Relaxed structures: Ca3MgGe6

In Ca3MgGe6, every Mg atom was replaced by Be or Sr. Each began in the structure of Ca3MgGe6, and the atoms and the lattice relaxed within its symmetry.

Ca3MgGe6 (Pm), unstable to distortion according to a learned potential, relaxed in r2SCAN+SOC:
{"group": "Pm", "cell": {"a": 6.729, "b": 4.295, "c": 9.179, "beta": 91.17}, "sites": [["Ca", "1a", 0.2499, 0, 0.6607], ["Ca", "1a", 0.7279, 0, 0.4556], ["Ca", "1b", 0.2101, 0.5, 0.047], ["Ge", "1a", 0.1502, 0, 0.3423], ["Ge", "1a", 0.8668, 0, 0.1468], ["Ge", "1a", 0.9817, 0, 0.8946], ["Ge", "1b", 0.38, 0.5, 0.36], ["Ge", "1b", 0.5241, 0.5, 0.6081], ["Ge", "1b", 0.6464, 0.5, 0.1503], ["Mg", "1b", 0.763, 0.5, 0.8345]]}

Ca3BeGe6 (Pm), unstable to distortion according to a learned potential, relaxed in PBEsol:
{"group": "Pm", "cell": {"a": 6.762, "b": 3.944, "c": 8.523, "beta": 104.03}, "sites": [["Be", "1b", 0.9472, 0.5, 0.7369], ["Ca", "1a", 0.3084, 0, 0.7831], ["Ca", "1a", 0.8096, 0, 0.4571], ["Ca", "1b", 0.0507, 0.5, 0.115], ["Ge", "1a", 0.2601, 0, 0.4192], ["Ge", "1a", 0.7187, 0, 0.0818], ["Ge", "1a", 0.868, 0, 0.8333], ["Ge", "1b", 0.4534, 0.5, 0.3498], ["Ge", "1b", 0.4905, 0.5, 0.0595], ["Ge", "1b", 0.5934, 0.5, 0.6643]]}

Ca3BeGe6 (Pm), unstable to distortion according to a learned potential, relaxed in r2SCAN+SOC:
{"group": "Pm", "cell": {"a": 6.884, "b": 3.941, "c": 8.451, "beta": 100.31}, "sites": [["Be", "1b", 0.9641, 0.5, 0.7277], ["Ca", "1a", 0.3264, 0, 0.7825], ["Ca", "1a", 0.791, 0, 0.4406], ["Ca", "1b", 0.0513, 0.5, 0.1134], ["Ge", "1a", 0.2205, 0, 0.4063], ["Ge", "1a", 0.7155, 0, 0.0775], ["Ge", "1a", 0.8763, 0, 0.8283], ["Ge", "1b", 0.4318, 0.5, 0.3722], ["Ge", "1b", 0.4964, 0.5, 0.0797], ["Ge", "1b", 0.6267, 0.5, 0.6718]]}

Ca3BeGe6 (Pm), unstable to distortion according to a learned potential, relaxed in HSE06:
{"group": "Pm", "cell": {"a": 6.924, "b": 3.936, "c": 8.396, "beta": 98.89}, "sites": [["Be", "1b", 0.9694, 0.5, 0.7201], ["Ca", "1a", 0.3292, 0, 0.7863], ["Ca", "1a", 0.7849, 0, 0.4346], ["Ca", "1b", 0.0519, 0.5, 0.1147], ["Ge", "1a", 0.2147, 0, 0.4112], ["Ge", "1a", 0.7148, 0, 0.0739], ["Ge", "1a", 0.878, 0, 0.8237], ["Ge", "1b", 0.4282, 0.5, 0.3778], ["Ge", "1b", 0.4967, 0.5, 0.0831], ["Ge", "1b", 0.6322, 0.5, 0.6744]]}

Ca3BeGe6 (Pm), unstable to distortion according to a learned potential, relaxed in HISS:
{"group": "Pm", "cell": {"a": 6.914, "b": 3.921, "c": 8.398, "beta": 98.73}, "sites": [["Be", "1b", 0.9672, 0.5, 0.7237], ["Ca", "1a", 0.3293, 0, 0.7858], ["Ca", "1a", 0.7884, 0, 0.4339], ["Ca", "1b", 0.0528, 0.5, 0.1148], ["Ge", "1a", 0.2175, 0, 0.4096], ["Ge", "1a", 0.7136, 0, 0.0737], ["Ge", "1a", 0.872, 0, 0.8243], ["Ge", "1b", 0.4281, 0.5, 0.3771], ["Ge", "1b", 0.4987, 0.5, 0.0855], ["Ge", "1b", 0.6324, 0.5, 0.6716]]}

SrCa3Ge6 (Pm), unstable to distortion according to a learned potential, relaxed in PBEsol:
{"group": "Pm", "cell": {"a": 6.505, "b": 4.288, "c": 9.961, "beta": 91.23}, "sites": [["Ca", "1a", 0.2922, 0, 0.4233], ["Ca", "1a", 0.7796, 0, 0.6434], ["Ca", "1b", 0.7841, 0.5, 0.0827], ["Ge", "1a", 0.1184, 0, 0.1383], ["Ge", "1a", 0.8495, 0, 0.3394], ["Ge", "1a", 0.9466, 0, 0.9122], ["Ge", "1b", 0.3453, 0.5, 0.1629], ["Ge", "1b", 0.4821, 0.5, 0.5872], ["Ge", "1b", 0.6257, 0.5, 0.3608], ["Sr", "1b", 0.2765, 0.5, 0.8496]]}

SrCa3Ge6 (Pm), unstable to distortion according to a learned potential, relaxed in r2SCAN+SOC:
{"group": "Pm", "cell": {"a": 6.603, "b": 4.34, "c": 9.948, "beta": 91.2}, "sites": [["Ca", "1a", 0.2917, 0, 0.4258], ["Ca", "1a", 0.7724, 0, 0.6462], ["Ca", "1b", 0.784, 0.5, 0.0793], ["Ge", "1a", 0.1194, 0, 0.1386], ["Ge", "1a", 0.8517, 0, 0.3398], ["Ge", "1a", 0.9506, 0, 0.9133], ["Ge", "1b", 0.3482, 0.5, 0.1631], ["Ge", "1b", 0.4838, 0.5, 0.5859], ["Ge", "1b", 0.6265, 0.5, 0.3604], ["Sr", "1b", 0.2717, 0.5, 0.8477]]}

SrCa3Ge6 (Pm), unstable to distortion according to a learned potential, relaxed in HSE06:
{"group": "Pm", "cell": {"a": 6.639, "b": 4.347, "c": 9.949, "beta": 91.09}, "sites": [["Ca", "1a", 0.2896, 0, 0.43], ["Ca", "1a", 0.7721, 0, 0.648], ["Ca", "1b", 0.7818, 0.5, 0.0748], ["Ge", "1a", 0.1196, 0, 0.1406], ["Ge", "1a", 0.8516, 0, 0.3384], ["Ge", "1a", 0.9544, 0, 0.9139], ["Ge", "1b", 0.3482, 0.5, 0.1637], ["Ge", "1b", 0.4859, 0.5, 0.5857], ["Ge", "1b", 0.6261, 0.5, 0.3582], ["Sr", "1b", 0.2707, 0.5, 0.8467]]}

SrCa3Ge6 (Pm), unstable to distortion according to a learned potential, relaxed in HISS:
{"group": "Pm", "cell": {"a": 6.644, "b": 4.335, "c": 9.89, "beta": 90.98}, "sites": [["Ca", "1a", 0.2882, 0, 0.4324], ["Ca", "1a", 0.7699, 0, 0.6504], ["Ca", "1b", 0.78, 0.5, 0.0712], ["Ge", "1a", 0.12, 0, 0.1414], ["Ge", "1a", 0.8526, 0, 0.3381], ["Ge", "1a", 0.9577, 0, 0.9146], ["Ge", "1b", 0.3487, 0.5, 0.164], ["Ge", "1b", 0.4872, 0.5, 0.5849], ["Ge", "1b", 0.6264, 0.5, 0.3572], ["Sr", "1b", 0.2693, 0.5, 0.8459]]}
